Relaxed structures: La6SiP2S3

One point defect at a time was put into La6SiP2S3: Si-on-P antisite; S vacancy (site 2 of 2); Si interstitial. The perfect cell has 36 atoms. Its lattice was held, and the atoms relaxed.

A neutral Si-on-P antisite in La6SiP2S3 (C2/m), 36-atom cell, relaxed in r2SCAN:
36
Lattice="1.9259 4.2651 -8.2862 -9.2769 -2.1326 0.0017 -1.9259 8.5303 8.2862" pbc="T T T"
P -4.892 4.276 -5.517
La -1.999 4.27 -4.818
S 0.96 4.276 -4.151
La -5.362 2.134 -3.48
La -5.348 6.395 -3.487
Si -2.465 2.133 -2.778
P -2.473 6.414 -2.784
La -8.79 -0.001 -2.067
La 0.454 6.397 -2.067
La 0.458 10.664 -2.06
S -5.847 -0.013 -1.381
S -5.865 4.279 -1.391
S -5.852 8.528 -1.393
La -2.916 -0.011 -0.701
La -2.92 4.279 -0.711
La -2.911 8.529 -0.717
Si -9.267 2.143 0.007
Si -0.004 8.53 0
Si -9.267 10.654 0.013
La -6.366 2.133 0.712
La -6.374 6.4 0.718
La -6.37 10.66 0.727
S -3.428 2.148 1.396
S -3.428 6.397 1.393
S -3.426 10.648 1.387
La -9.734 0.003 2.061
La -9.734 4.263 2.065
La -9.74 8.53 2.072
P -6.806 4.266 2.782
P -6.818 8.517 2.776
La -3.926 4.266 3.483
La -3.922 8.523 3.479
S -0.962 4.267 4.145
S -10.221 6.386 4.145
La -7.269 6.398 4.807
P -4.393 6.381 5.509

A neutral Si-on-P antisite in La6SiP2S3 (C2/m), 36-atom cell, relaxed in PBEsol (doubtful: it relaxed to a cell whose proportions differ from the given one's by over 8%):
36
Lattice="1.881 4.2057 -8.1546 -9.1303 -2.1028 -0.0146 -1.881 8.4113 8.1546" pbc="T T T"
La -7.705 4.209 -6.118
P -4.826 4.215 -5.442
La -1.966 4.221 -4.765
S 0.934 4.214 -4.084
La -5.303 2.105 -3.43
La -5.279 6.306 -3.433
Si -2.426 2.103 -2.734
P -2.435 6.321 -2.742
La -8.634 -0.001 -2.069
La 0.453 6.309 -2.057
S -5.76 -0.01 -1.368
S -5.779 4.217 -1.378
S -5.769 8.409 -1.379
La -2.894 -0.02 -0.683
La -2.899 4.228 -0.695
La -2.889 8.411 -0.708
Si -9.124 2.111 -0.012
Si -0.006 8.411 0
Si -9.122 10.507 -0.005
La -6.24 2.103 0.685
La -6.25 6.311 0.692
La -6.244 10.511 0.701
S -3.363 2.119 1.362
S -3.365 6.309 1.363
S -3.363 10.499 1.361
La -9.586 4.204 2.039
La -9.592 8.41 2.047
P -6.697 4.207 2.722
P -6.706 8.4 2.719
La -3.85 4.206 3.413
La -3.845 8.394 3.402
S -0.94 4.208 4.079
S -10.056 6.298 4.064
La -7.155 6.309 4.729
P -4.311 6.295 5.42
La -1.425 6.309 6.104

A neutral S vacancy (site 2 of 2) in La6SiP2S3 (C2/m), 36-atom cell, relaxed in r2SCAN:
35
Lattice="1.9259 4.2651 -8.2862 -9.2769 -2.1326 0.0017 -1.9259 8.5303 8.2862" pbc="T T T"
La -7.813 4.268 -6.21
P -4.873 4.262 -5.509
La -2.001 4.303 -4.766
S 0.961 4.269 -4.145
La -5.35 2.139 -3.481
La -5.364 6.4 -3.485
P -2.468 2.121 -2.778
P -2.474 6.396 -2.782
La 0.464 2.142 -2.075
La 0.471 6.395 -2.063
La 0.463 10.657 -2.068
S -5.848 -0.002 -1.393
S -5.851 4.268 -1.392
S -5.853 8.527 -1.386
La -2.91 8.492 -0.758
La -2.9 0.043 -0.744
La -2.915 4.263 -0.705
Si 0 4.264 -0.001
Si -0.016 8.538 0.008
Si -9.262 10.657 0.011
La -6.365 2.13 0.722
La -6.365 6.396 0.712
La -6.396 10.668 0.702
S -3.427 2.126 1.391
S -3.428 6.402 1.393
La -9.742 4.268 2.064
La -9.698 8.527 2.088
P -6.81 4.266 2.782
P -6.815 8.532 2.781
La -3.925 4.265 3.468
La -3.928 8.488 3.507
S -0.967 4.264 4.143
S -0.965 8.53 4.144
La -7.28 6.389 4.814
P -4.395 6.41 5.502

A neutral S vacancy (site 2 of 2) in La6SiP2S3 (C2/m), 36-atom cell, relaxed in PBEsol (doubtful: it relaxed to a cell whose proportions differ from the given one's by over 8%):
35
Lattice="1.881 4.2057 -8.1546 -9.1303 -2.1028 -0.0146 -1.881 8.4113 8.1546" pbc="T T T"
La -7.71 4.209 -6.102
P -4.806 4.2 -5.439
La -1.971 4.252 -4.696
S 0.936 4.209 -4.081
S 0.936 8.41 -4.077
La -5.283 2.111 -3.425
La -5.296 6.311 -3.432
P -2.43 2.09 -2.739
P -2.437 6.306 -2.741
La 0.465 2.113 -2.066
La 0.472 6.306 -2.053
S -5.76 -0.004 -1.376
S -5.767 4.21 -1.379
S -5.77 8.409 -1.37
La -2.886 8.364 -0.759
La -2.873 0.053 -0.742
La -2.895 4.201 -0.693
Si 0 4.205 -0.002
Si -0.024 8.423 0.011
Si -9.113 10.507 -0.004
La -6.239 2.103 0.695
La -6.241 6.304 0.683
La -6.284 10.52 0.673
S -3.364 2.092 1.361
S -3.365 6.316 1.361
La -9.595 4.208 2.039
La -9.535 8.408 2.067
P -6.701 4.206 2.724
P -6.702 8.415 2.721
La -3.847 4.207 3.395
La -3.853 8.358 3.444
S -0.946 8.412 4.077
La -7.167 6.299 4.737
P -4.313 6.323 5.416
La -1.417 6.301 6.095

A neutral Si interstitial in La6SiP2S3 (C2/m), 36-atom cell, relaxed in r2SCAN:
37
Lattice="1.9259 4.2651 -8.2862 -9.2769 -2.1326 0.0017 -1.9259 8.5303 8.2862" pbc="T T T"
La -7.827 4.345 -6.073
P -4.893 4.317 -5.474
La -2.015 4.31 -4.751
S -8.26 2.234 -4.201
La -5.281 2.189 -3.455
La -5.393 6.455 -3.457
P -2.35 2.17 -2.708
P -2.518 6.444 -2.739
La -8.42 0.015 -2.427
La 0.418 6.454 -2.088
S -5.762 0.028 -1.381
S -5.918 4.307 -1.384
S -5.878 8.599 -1.386
La -3.05 4.36 -0.655
La -2.95 8.582 -0.701
La -2.992 -0.018 -0.634
Si -1.144 2.187 -0.617
Si 0.003 0.178 -0.087
Si -0.033 4.199 -0.117
Si -0.028 8.579 -0.029
La -6.381 2.15 0.743
La -6.412 6.457 0.717
La -6.35 10.728 0.742
S -3.473 6.459 1.419
S -3.422 10.688 1.441
S -3.577 2.18 1.559
La -0.493 6.408 2.017
La -9.72 8.603 2.008
P -6.855 4.288 2.759
P -6.808 8.592 2.778
La -3.984 4.312 3.517
La -3.923 8.575 3.51
S -10.206 6.356 4.006
S -1.009 4.345 4.159
La -7.263 6.421 4.768
P -4.409 6.449 5.538
La -1.484 6.453 6.197

A neutral Si interstitial in La6SiP2S3 (C2/m), 36-atom cell, relaxed in PBEsol (doubtful: it relaxed to a cell whose proportions differ from the given one's by over 8%):
37
Lattice="1.881 4.2057 -8.1546 -9.1303 -2.1028 -0.0146 -1.881 8.4113 8.1546" pbc="T T T"
La -7.713 4.289 -5.988
P -4.817 4.257 -5.4
La -1.971 4.257 -4.696
S -8.132 2.205 -4.147
La -5.221 2.16 -3.396
La -5.323 6.368 -3.407
P -2.479 6.359 -2.706
P -2.318 2.141 -2.644
La -8.29 0.013 -2.41
La 0.418 6.369 -2.081
S -5.684 0.022 -1.368
S -5.841 4.253 -1.374
S -5.796 8.478 -1.373
La -2.929 8.462 -0.689
La -2.967 -0.047 -0.619
Si -1.171 2.157 -0.591
La -3.031 4.327 -0.646
Si 0.002 0.165 -0.085
Si -0.032 4.153 -0.128
Si -0.03 8.46 -0.031
La -6.253 2.119 0.707
La -6.29 6.371 0.691
La -6.227 10.574 0.718
S -3.411 6.379 1.396
S -3.36 10.527 1.425
S -3.49 2.148 1.504
La -0.487 6.313 1.999
La -9.57 8.482 1.983
P -6.74 4.226 2.694
P -6.695 8.474 2.727
La -3.899 4.253 3.439
La -3.843 8.445 3.444
S -10.038 6.267 3.927
S -0.983 4.287 4.089
La -7.151 6.327 4.692
P -4.326 6.351 5.447
La -1.439 6.365 6.076
